Crystal record: MgMnF4 (C2/c)

The starting structure is a calculated one from the Alexandria database (agm005749484).

HSE06: hybrid DFT, gave the structure
r2SCAN: meta-GGA DFT, relaxed for itself
PET-OMat-S: machine-learned potential, relaxed for itself

Computing times, on virtual CPUs of a shared AMD EPYC server
Method | k-points | One run
HSE06 | 5×5×7 | 1.9 min on 6 CPUs
r2SCAN | 5×5×7 | 1.9 min on 1 CPU
r2SCAN+rVV10 | 5×5×7 | 2 min on 2 CPUs
HISS | 3×3×4 | 69 s on 2 CPUs
PET-OMat-S | n/a | under 1 s on 1 CPU
PBEsol+DMFT (w2dynamics) | 8×8×8 | not given
One run is the wall time to compute the 12-atom cell from scratch, at fixed geometry with those k-points, plus any analysis of its bands, orbitals and charges, which differs between methods. Semilocal runs correct the energies, forces and stresses of HISS for a coarse k-mesh, and a single run's time leaves them out. DMFT's k-points and times are for primitive cells, which can have fewer atoms, and one run covers its bands and all the iterations of its loop.

The formation energy's elemental references include antiferromagnetic fcc Mn. Bulk MgMnF4 was computed with parallel spins. At its relaxed geometry under PBEsol, the lower of two antiparallel starts ends within 15 meV per magnetic atom, so the true order is left open.

Property | HSE06 | r2SCAN | PET-OMat-S
Band gap (eV) | 5.26 | 3.41 | n/a
Formation energy (eV/atom) | −3.257 | −3.331 | n/a
Spin moment per atom (μB) | 0.83 | 0.83 | n/a
Volume per atom (Å³) | 11.60 | 11.39 | 12.00
Bulk modulus (GPa) | n/a | n/a | 77
Harmonic-mean electron mass (m_e) | n/a | 0.519 | n/a

Dynamical mean-field theory (PBEsol+DMFT in w2dynamics; U = 6.8 eV and J = 0.76 eV on Mn d; a static U of 12 eV on F p) describes the paramagnet at 600 K. Such results depend on U and J, and a gap is typically 0.6 eV off. The paramagnet is an insulator, whose gap is set by a wide band with few states. It has a gap of about 7.0 eV and unscreened d moments of up to 4.9 μB.

At 0 K, PBEsol in a DFT program finds no imaginary vibration at the zone centre.

The crystal is monoclinic (C2/c). Its primitive cell in POSCAR format:
MgMnF4
1.0
3.476 -5.464 0.0023
3.476 5.464 0.0023
-3.3559 0 3.6626
F Mg Mn
8 2 2
Direct
0.9696 0.3763 0.173
0.0304 0.6237 0.827
0.6237 0.0304 0.327
0.3763 0.9696 0.673
0.1933 0.2757 0.7779
0.8067 0.7243 0.2221
0.7243 0.8067 0.7221
0.2757 0.1933 0.2779
0.9138 0.0862 0.25
0.0862 0.9138 0.75
0.3474 0.6526 0.25
0.6526 0.3474 0.75

Mg has 6 F at 1.96 to 2.08 Å; Mn has 6 F at 2.11 to 2.22 Å.